Relaxed structures: BiSc3Se2Te4

In a sheet of BiSc3Se2Te4, a fraction x of the Te atoms was replaced by S. Every composition used one cell of 10 atoms with 4 of these sites, and the atoms and the in-plane lattice relaxed.

A sheet of BiSc3Se2Te3S, relaxed in PBE (GPAW):
10
Lattice="4.0224 0 0 0 7.0838 0 0 0 19.8077" pbc="T T F"
Te 2.011 1.45 6.455
Te 0 4.511 6.632
Bi 0 7.058 8.009
Sc 2.011 3.628 8.542
Se 0 2.416 10.085
Se 2.011 5.791 10.192
Sc 2.011 1.265 11.848
Sc 0 4.61 11.882
S 2.011 3.489 12.949
Te 0 7.065 13.386

A sheet of BiSc3Se2Te2S2, relaxed in PBE (GPAW):
10
Lattice="3.979 0 0 0 6.9267 0 0 0 19.6986" pbc="T T F"
Te 0 4.418 6.481
S 1.99 1.39 6.783
Bi 0 0.017 7.947
Sc 1.99 3.422 8.361
Se 1.99 5.667 10.018
Se 0 2.39 10.056
Sc 1.99 1.083 11.781
Sc 0 4.683 11.767
S 0 0.015 12.848
Te 1.99 3.428 13.376

A sheet of BiSc3Se2TeS3, relaxed in PBE (GPAW):
10
Lattice="3.9211 0 0 0 6.8296 0 0 0 19.5895" pbc="T T F"
Te 0 4.35 6.419
S 1.961 1.379 6.736
Bi 0 0.007 7.927
Sc 1.961 3.391 8.329
Se 0 2.34 10.02
Se 1.961 5.604 10.03
Sc 1.961 1.138 11.803
Sc 0 4.543 11.813
S 0 0.007 12.876
S 1.961 3.384 12.907

A sheet of BiSc3Se2S4, relaxed in PBE (GPAW):
10
Lattice="3.8647 0 0 0 6.75 0 0 0 19.4803" pbc="T T F"
S 1.932 1.34 6.577
S 0 4.325 6.788
Bi 0 0.022 7.864
Sc 1.932 3.399 8.12
Se 0 2.285 9.897
Se 1.932 5.548 9.946
Sc 1.932 1.107 11.708
Sc 0 4.487 11.728
S 1.932 3.332 12.837
S 0 6.742 12.832
